Relaxed structures: FeSb2

The amount of Sn in FeSb2 was varied, by putting it in place of one Sb atom in cells of 24, 12 and 6 atoms. In each cell the atoms and the lattice relaxed.

Sn substituting for Sb in FeSb2 (Pnnm), 6.25% Sn, relaxed in PBEsol (VASP):
24
Lattice="-5.7959 -0.0054 -6.2322 5.7959 0.0054 -6.2322 5.7899 -6.4205 0" pbc="T T T"
Sb 4.005 -5.476 -10.908
Fe 2.889 -3.206 -10.911
Sb 1.773 -0.935 -10.91
Sb 4.687 -2.261 -9.356
Fe 5.788 -6.416 -9.344
Sb 1.11 -4.145 -9.329
Sb 4.005 -5.474 -7.791
Fe 2.922 -3.197 -7.827
Sb 1.791 -0.942 -7.796
Sn 1.143 -4.192 -6.232
Sb 6.899 -4.152 -6.232
Sb -1.143 -2.269 -6.232
Sb 4.672 -2.286 -6.232
Fe 0.001 -0.012 -6.232
Fe 5.764 -0.026 -6.232
Sb 4.005 -5.474 -4.673
Sb 1.791 -0.942 -4.669
Fe 2.922 -3.197 -4.637
Fe 5.788 -6.416 -3.12
Sb 1.11 -4.145 -3.136
Sb 4.687 -2.261 -3.109
Sb 4.005 -5.476 -1.557
Fe 2.889 -3.206 -1.554
Sb 1.773 -0.935 -1.555
